Relaxed structures: Li2CuCl3

Hydrostatic pressure was applied to Li2CuCl3. The atoms and the lattice relaxed at each pressure.

Li2CuCl3 (P-3m1), unstable to distortion according to a learned potential, relaxed in PBEsol (Quantum ESPRESSO):
{"group": "P-3m1", "cell": {"a": 3.586, "c": 8.63}, "sites": [["Cl", "1a", 0, 0, 0], ["Cl", "2d", "1/3", "2/3", 0.3378], ["Cu", "1b", 0, 0, 0.5], ["Li", "2d", "1/3", "2/3", 0.8321]]}

Li2CuCl3 (P-3m1), at 3 GPa, relaxed in PBEsol (Quantum ESPRESSO):
{"group": "P-3m1", "cell": {"a": 3.516, "c": 8.461}, "sites": [["Cl", "1a", 0, 0, 0], ["Cl", "2d", "1/3", "2/3", 0.3348], ["Cu", "1b", 0, 0, 0.5], ["Li", "2d", "1/3", "2/3", 0.8335]]}

Li2CuCl3 (P-3m1), at 6 GPa, relaxed in PBEsol (Quantum ESPRESSO):
{"group": "P-3m1", "cell": {"a": 3.466, "c": 8.345}, "sites": [["Cl", "1a", 0, 0, 0], ["Cl", "2d", "1/3", "2/3", 0.3328], ["Cu", "1b", 0, 0, 0.5], ["Li", "2d", "1/3", "2/3", 0.8345]]}

Li2CuCl3 (P-3m1), at 9 GPa, relaxed in PBEsol (Quantum ESPRESSO):
{"group": "P-3m1", "cell": {"a": 3.417, "c": 8.239}, "sites": [["Cl", "1a", 0, 0, 0], ["Cl", "2d", "1/3", "2/3", 0.3308], ["Cu", "1b", 0, 0, 0.5], ["Li", "2d", "1/3", "2/3", 0.8354]]}
